Relaxed structures: NaGaBr4

In NaGaBr4, one Br atom in 16 (site 1 of 3) was replaced by S, Se or Te. All runs used one cell of 24 atoms, in which the atoms and the lattice relaxed.

NaGaBr4 (Pnma), relaxed in HSE06:
{"group": "Pnma", "cell": {"a": 14.058, "b": 7.669, "c": 7.797}, "sites": [["Br", "4c", 0.0354, 0.25, 0.3645], ["Br", "4c", 0.0512, 0.75, 0.0925], ["Br", "8d", 0.1978, 0.5073, 0.7476], ["Ga", "4c", 0.1001, 0.75, 0.8059], ["Na", "4c", 0.1554, 0.25, 0.0501]]}

NaGaBr4 (Pnma), relaxed in r2SCAN+D3(BJ)-ATM:
{"group": "Pnma", "cell": {"a": 13.759, "b": 7.423, "c": 7.392}, "sites": [["Br", "4c", 0.037, 0.75, 0.6177], ["Br", "4c", 0.0523, 0.25, 0.8979], ["Br", "8d", 0.2002, 0.0002, 0.2639], ["Ga", "4c", 0.1005, 0.25, 0.2016], ["Na", "4c", 0.1539, 0.75, 0.9505]]}

S substituting for Br (site 1 of 3) in NaGaBr4 (Pnma), 1 in 16, spin-polarized, relaxed in HSE06:
24
Lattice="0 7.6495 0 0.013 0 7.7617 14.0372 0 0.0227" pbc="T T T"
Na 2.135 1.912 0.426
Br 0.717 5.737 0.743
Br 7.509 1.912 1.048
Ga 12.675 1.912 1.532
Br 4.232 0.052 1.936
Br 4.232 3.773 1.936
Br 11.293 0.044 1.982
Br 11.293 3.78 1.982
Ga 5.61 1.912 2.384
S 0.458 1.912 2.809
Br 7.749 5.737 3.163
Na 9.226 1.912 3.483
Na 4.861 5.737 4.277
Br 6.309 1.912 4.614
Br 13.57 5.737 4.946
Ga 8.435 5.737 5.399
Br 2.792 3.873 5.817
Br 2.792 7.601 5.817
Br 9.806 3.877 5.856
Br 9.806 7.597 5.856
Ga 1.429 5.737 6.268
Br 6.53 5.737 6.728
Br 13.296 1.912 7.024
Na 11.846 5.737 7.387

S substituting for Br (site 1 of 3) in NaGaBr4 (Pnma), 1 in 16, spin-polarized, relaxed in PBEsol:
24
Lattice="0 7.387 0 0.0037 0 7.4364 13.8518 0 0.0053" pbc="T T T"
Na 2.053 1.847 0.469
Br 0.714 5.54 0.731
Br 7.419 1.847 0.867
Ga 12.519 1.847 1.545
Br 4.152 3.703 1.763
Br 4.152 7.378 1.763
Br 11.117 3.709 1.961
Br 11.117 7.371 1.961
Ga 5.531 1.847 2.214
S 0.442 1.847 2.876
Br 7.654 5.54 2.978
Na 9.069 1.847 3.305
Na 4.819 5.54 4.113
Br 6.209 1.847 4.453
Br 13.387 5.54 4.554
Ga 8.321 5.54 5.222
Br 2.763 0.02 5.48
Br 2.763 3.673 5.48
Br 9.695 0.009 5.679
Br 9.695 3.684 5.679
Ga 1.409 5.54 5.923
Br 6.428 5.54 6.563
Br 13.112 1.847 6.697
Na 11.726 5.54 7.025

S substituting for Br (site 1 of 3) in NaGaBr4 (Pnma), 1 in 16, spin-polarized, relaxed in r2SCAN:
24
Lattice="0 7.4876 0 0.0064 0 7.5142 13.874 0 0.0103" pbc="T T T"
Na 2.097 1.872 0.427
Br 0.714 5.616 0.748
Br 7.433 1.872 0.917
Ga 12.534 1.872 1.532
Br 4.165 0.015 1.808
Br 4.165 3.729 1.808
Br 11.141 0.008 1.964
Br 11.141 3.736 1.964
Ga 5.543 1.872 2.261
S 0.455 1.872 2.841
Br 7.658 5.616 3.017
Na 9.107 1.872 3.363
Na 4.806 5.616 4.14
Br 6.226 1.872 4.499
Br 13.399 5.616 4.669
Ga 8.332 5.616 5.258
Br 2.767 3.752 5.564
Br 2.767 7.479 5.564
Br 9.705 3.758 5.717
Br 9.705 7.473 5.717
Ga 1.408 5.616 6.018
Br 6.438 5.616 6.598
Br 13.139 1.872 6.767
Na 11.72 5.616 7.133

S substituting for Br (site 1 of 3) in NaGaBr4 (Pnma), 1 in 16, spin-polarized, relaxed in r2SCAN+D3(BJ)-ATM:
24
Lattice="0 7.4009 0 0.0028 0 7.3495 13.7581 0 0.0035" pbc="T T T"
Na 2.065 1.85 0.414
Br 7.379 1.85 0.848
Br 0.717 5.551 0.765
Ga 12.43 1.85 1.519
Br 4.114 3.703 1.733
Br 4.114 7.399 1.733
Br 11.032 3.708 1.946
Br 11.032 7.394 1.946
Ga 5.492 1.85 2.19
S 0.463 1.85 2.836
Br 7.601 5.551 2.91
Na 9.017 1.85 3.289
Na 4.774 5.551 4.041
Br 6.163 1.85 4.43
Br 13.275 5.551 4.512
Ga 8.264 5.551 5.154
Br 2.751 0.011 5.407
Br 2.751 3.69 5.407
Br 9.636 0.003 5.617
Br 9.636 3.698 5.617
Ga 1.396 5.551 5.868
Br 6.372 5.551 6.492
Br 13.023 1.85 6.587
Na 11.634 5.551 6.976

Se substituting for Br (site 1 of 3) in NaGaBr4 (Pnma), 1 in 16, spin-polarized, relaxed in HSE06:
24
Lattice="0 7.6472 0 0.0163 0 7.7665 14.0749 0 0.029" pbc="T T T"
Na 2.15 1.912 0.414
Br 0.717 5.735 0.734
Br 7.53 1.912 1.042
Ga 12.698 1.912 1.569
Br 4.256 0.05 1.928
Br 4.256 3.774 1.928
Br 11.291 0.043 1.969
Br 11.291 3.781 1.969
Ga 5.631 1.912 2.377
Se 0.498 1.912 2.968
Br 7.768 5.735 3.163
Na 9.247 1.912 3.477
Na 4.888 5.735 4.272
Br 6.325 1.912 4.608
Br 13.614 5.735 4.948
Ga 8.459 5.735 5.397
Br 2.803 3.875 5.813
Br 2.803 7.596 5.813
Br 9.83 3.875 5.853
Br 9.83 7.595 5.853
Ga 1.434 5.735 6.266
Br 6.552 5.735 6.725
Br 13.354 1.912 7.068
Na 11.87 5.735 7.392

Se substituting for Br (site 1 of 3) in NaGaBr4 (Pnma), 1 in 16, spin-polarized, relaxed in PBEsol:
24
Lattice="0 7.3798 0 -0.0027 0 7.4386 13.8881 0 -0.0066" pbc="T T T"
Na 2.064 1.845 0.47
Br 0.712 5.535 0.713
Br 7.429 1.845 0.845
Ga 12.541 1.845 1.581
Br 4.165 3.702 1.746
Br 4.165 7.368 1.746
Br 11.115 3.709 1.939
Br 11.115 7.361 1.939
Ga 5.545 1.845 2.194
Br 7.665 5.535 2.96
Se 0.483 1.845 3.055
Na 9.086 1.845 3.282
Na 4.84 5.535 4.096
Br 6.22 1.845 4.434
Br 13.426 5.535 4.521
Ga 8.34 5.535 5.202
Br 2.767 0.019 5.468
Br 2.767 3.671 5.468
Br 9.712 0.011 5.659
Br 9.712 3.679 5.659
Ga 1.406 5.535 5.912
Br 6.445 5.535 6.545
Br 13.157 1.845 6.735
Na 11.749 5.535 7.015

Se substituting for Br (site 1 of 3) in NaGaBr4 (Pnma), 1 in 16, spin-polarized, relaxed in r2SCAN:
24
Lattice="0 7.4835 0 0.0105 0 7.5382 13.9024 0 0.018" pbc="T T T"
Na 2.107 1.871 0.421
Br 0.708 5.613 0.737
Br 7.444 1.871 0.915
Ga 12.542 1.871 1.569
Br 4.18 0.011 1.813
Br 4.18 3.73 1.813
Br 11.127 0.005 1.953
Br 11.127 3.737 1.953
Ga 5.558 1.871 2.262
Se 0.489 1.871 2.998
Br 7.673 5.613 3.027
Na 9.12 1.871 3.363
Na 4.832 5.613 4.149
Br 6.239 1.871 4.501
Br 13.445 5.613 4.682
Ga 8.356 5.613 5.266
Br 2.786 3.753 5.589
Br 2.786 7.472 5.589
Br 9.728 3.755 5.723
Br 9.728 7.47 5.723
Ga 1.418 5.613 6.037
Br 6.462 5.613 6.609
Br 13.18 1.871 6.83
Na 11.739 5.613 7.153

Se substituting for Br (site 1 of 3) in NaGaBr4 (Pnma), 1 in 16, spin-polarized, relaxed in r2SCAN+D3(BJ)-ATM:
24
Lattice="0 7.3958 0 0.0076 0 7.3867 13.775 0 0.0124" pbc="T T T"
Na 2.075 1.849 0.41
Br 7.381 1.849 0.85
Br 0.709 5.547 0.753
Ga 12.423 1.849 1.554
Br 4.123 3.704 1.748
Br 4.123 7.39 1.748
Br 11.008 3.71 1.937
Br 11.008 7.384 1.937
Ga 5.5 1.849 2.198
Br 7.608 5.547 2.93
Se 0.497 1.849 2.983
Na 9.022 1.849 3.295
Na 4.796 5.547 4.06
Br 6.173 1.849 4.439
Br 13.314 5.547 4.535
Ga 8.283 5.547 5.172
Br 2.775 0.007 5.449
Br 2.775 3.691 5.449
Br 9.654 0.004 5.631
Br 9.654 3.693 5.631
Ga 1.407 5.547 5.9
Br 6.393 5.547 6.516
Br 13.047 1.849 6.66
Na 11.644 5.547 7.006

Te substituting for Br (site 1 of 3) in NaGaBr4 (Pnma), 1 in 16, spin-polarized, relaxed in HSE06:
24
Lattice="0 7.637 0 0.0384 0 7.8441 14.1531 0 0.0707" pbc="T T T"
Na 2.176 1.909 0.435
Br 0.702 5.728 0.737
Br 7.555 1.909 1.064
Ga 12.717 1.909 1.634
Br 11.275 0.038 1.947
Br 11.275 3.78 1.947
Br 4.297 0.042 1.982
Br 4.297 3.777 1.982
Ga 5.67 1.909 2.417
Te 0.507 1.909 3.215
Br 7.821 5.728 3.208
Na 9.289 1.909 3.493
Na 4.966 5.728 4.33
Br 6.377 1.909 4.646
Br 13.761 5.728 5.05
Ga 8.538 5.728 5.436
Br 2.865 3.873 5.927
Br 9.912 3.868 5.881
Br 2.865 7.583 5.927
Br 9.912 7.588 5.881
Ga 1.479 5.728 6.363
Br 6.638 5.728 6.778
Br 13.467 1.909 7.225
Na 11.937 5.728 7.471

Te substituting for Br (site 1 of 3) in NaGaBr4 (Pnma), 1 in 16, spin-polarized, relaxed in PBEsol:
24
Lattice="0 7.3719 0 0.0172 0 7.5386 13.9185 0 0.0307" pbc="T T T"
Na 2.079 1.843 0.477
Br 0.688 5.529 0.696
Br 7.434 1.843 0.879
Ga 12.517 1.843 1.65
Br 4.181 3.704 1.802
Br 4.181 7.354 1.802
Br 11.065 3.712 1.934
Br 11.065 7.346 1.934
Ga 5.559 1.843 2.237
Br 7.693 5.529 3.024
Te 0.514 1.843 3.287
Na 9.099 1.843 3.321
Na 4.895 5.529 4.152
Br 6.24 1.843 4.477
Br 13.531 5.529 4.616
Ga 8.385 5.529 5.262
Br 2.836 0.011 5.601
Br 2.836 3.675 5.601
Br 9.756 0.014 5.713
Br 9.756 3.672 5.713
Ga 1.449 5.529 6.016
Br 6.492 5.529 6.61
Br 13.208 1.843 6.91
Na 11.769 5.529 7.12

Te substituting for Br (site 1 of 3) in NaGaBr4 (Pnma), 1 in 16, spin-polarized, relaxed in r2SCAN:
24
Lattice="0 7.4833 0 0.0328 0 7.6524 13.9446 0 0.0599" pbc="T T T"
Na 2.134 1.871 0.43
Br 0.688 5.612 0.733
Br 7.457 1.871 0.953
Ga 12.52 1.871 1.632
Br 4.209 0.005 1.877
Br 4.209 3.737 1.877
Br 11.079 3.743 1.942
Br 11.079 7.482 1.942
Ga 5.582 1.871 2.313
Br 7.703 5.612 3.102
Te 0.508 1.871 3.225
Na 9.141 1.871 3.409
Na 4.892 5.612 4.226
Br 6.272 1.871 4.552
Br 13.557 5.612 4.813
Ga 8.413 5.612 5.335
Br 2.855 3.762 5.741
Br 2.855 7.463 5.741
Br 9.787 3.753 5.779
Br 9.787 7.471 5.779
Ga 1.463 5.612 6.165
Br 6.527 5.612 6.692
Br 13.241 1.871 7.017
Na 11.773 5.612 7.273

Te substituting for Br (site 1 of 3) in NaGaBr4 (Pnma), 1 in 16, spin-polarized, relaxed in r2SCAN+D3(BJ)-ATM:
24
Lattice="0 7.3887 0 0.0265 0 7.5029 13.8016 0 0.0478" pbc="T T T"
Na 2.095 1.847 0.41
Br 0.684 5.542 0.742
Br 7.385 1.847 0.882
Ga 12.384 1.847 1.61
Br 4.144 3.709 1.812
Br 4.144 7.374 1.812
Br 10.947 3.717 1.927
Br 10.947 7.367 1.927
Ga 5.517 1.847 2.246
Br 7.622 5.542 3.01
Te 0.525 1.847 3.192
Na 9.032 1.847 3.34
Na 4.846 5.542 4.14
Br 6.199 1.847 4.487
Br 13.409 5.542 4.652
Ga 8.327 5.542 5.245
Br 2.846 3.697 5.604
Br 2.846 7.386 5.604
Br 9.701 0.008 5.687
Br 9.701 3.687 5.687
Ga 1.449 5.542 6.024
Br 6.448 5.542 6.607
Br 13.077 1.847 6.84
Na 11.663 5.542 7.12
